Relaxed structures: AgPd6AuSn4

Hydrostatic pressure was applied to AgPd6AuSn4. The atoms and the lattice relaxed at each pressure.

AgPd6AuSn4 (P-3m1), relaxed in r2SCAN (VASP):
{"group": "P-3m1", "cell": {"a": 4.564, "c": 11.492}, "sites": [["Ag", "1b", 0, 0, 0.5], ["Au", "1a", 0, 0, 0], ["Pd", "2c", 0, 0, 0.2514], ["Pd", "2d", "1/3", "2/3", 0.3853], ["Pd", "2d", "1/3", "2/3", 0.8858], ["Sn", "2d", "1/3", "2/3", 0.1416], ["Sn", "2d", "1/3", "2/3", 0.6404]]}

AgPd6AuSn4 (P-3m1), at 1.5 GPa, relaxed in PBE (VASP):
{"group": "P-3m1", "cell": {"a": 4.608, "c": 11.494}, "sites": [["Ag", "1b", 0, 0, 0.5], ["Au", "1a", 0, 0, 0], ["Pd", "2c", 0, 0, 0.2513], ["Pd", "2d", "1/3", "2/3", 0.3927], ["Pd", "2d", "1/3", "2/3", 0.8928], ["Sn", "2d", "1/3", "2/3", 0.1456], ["Sn", "2d", "1/3", "2/3", 0.6447]]}

AgPd6AuSn4 (P-3m1), at 1.5 GPa, relaxed in r2SCAN (VASP):
{"group": "P-3m1", "cell": {"a": 4.55, "c": 11.44}, "sites": [["Ag", "1b", 0, 0, 0.5], ["Au", "1a", 0, 0, 0], ["Pd", "2c", 0, 0, 0.2514], ["Pd", "2d", "1/3", "2/3", 0.3859], ["Pd", "2d", "1/3", "2/3", 0.8861], ["Sn", "2d", "1/3", "2/3", 0.1418], ["Sn", "2d", "1/3", "2/3", 0.6405]]}

AgPd6AuSn4 (P-3m1), at 3 GPa, relaxed in PBE (VASP):
{"group": "P-3m1", "cell": {"a": 4.592, "c": 11.443}, "sites": [["Ag", "1b", 0, 0, 0.5], ["Au", "1a", 0, 0, 0], ["Pd", "2c", 0, 0, 0.2515], ["Pd", "2d", "1/3", "2/3", 0.3922], ["Pd", "2d", "1/3", "2/3", 0.8923], ["Sn", "2d", "1/3", "2/3", 0.1452], ["Sn", "2d", "1/3", "2/3", 0.6442]]}

AgPd6AuSn4 (P-3m1), at 3 GPa, relaxed in r2SCAN (VASP):
{"group": "P-3m1", "cell": {"a": 4.538, "c": 11.391}, "sites": [["Ag", "1b", 0, 0, 0.5], ["Au", "1a", 0, 0, 0], ["Pd", "2c", 0, 0, 0.2515], ["Pd", "2d", "1/3", "2/3", 0.3866], ["Pd", "2d", "1/3", "2/3", 0.8866], ["Sn", "2d", "1/3", "2/3", 0.142], ["Sn", "2d", "1/3", "2/3", 0.6406]]}

AgPd6AuSn4 (P-3m1), at 6 GPa, relaxed in PBE (VASP):
{"group": "P-3m1", "cell": {"a": 4.563, "c": 11.351}, "sites": [["Ag", "1b", 0, 0, 0.5], ["Au", "1a", 0, 0, 0], ["Pd", "2c", 0, 0, 0.2516], ["Pd", "2d", "1/3", "2/3", 0.3922], ["Pd", "2d", "1/3", "2/3", 0.892], ["Sn", "2d", "1/3", "2/3", 0.1451], ["Sn", "2d", "1/3", "2/3", 0.6439]]}

AgPd6AuSn4 (P-3m1), at 6 GPa, relaxed in r2SCAN (VASP):
{"group": "P-3m1", "cell": {"a": 4.514, "c": 11.302}, "sites": [["Ag", "1b", 0, 0, 0.5], ["Au", "1a", 0, 0, 0], ["Pd", "2c", 0, 0, 0.2515], ["Pd", "2d", "1/3", "2/3", 0.3877], ["Pd", "2d", "1/3", "2/3", 0.8873], ["Sn", "2d", "1/3", "2/3", 0.1424], ["Sn", "2d", "1/3", "2/3", 0.641]]}
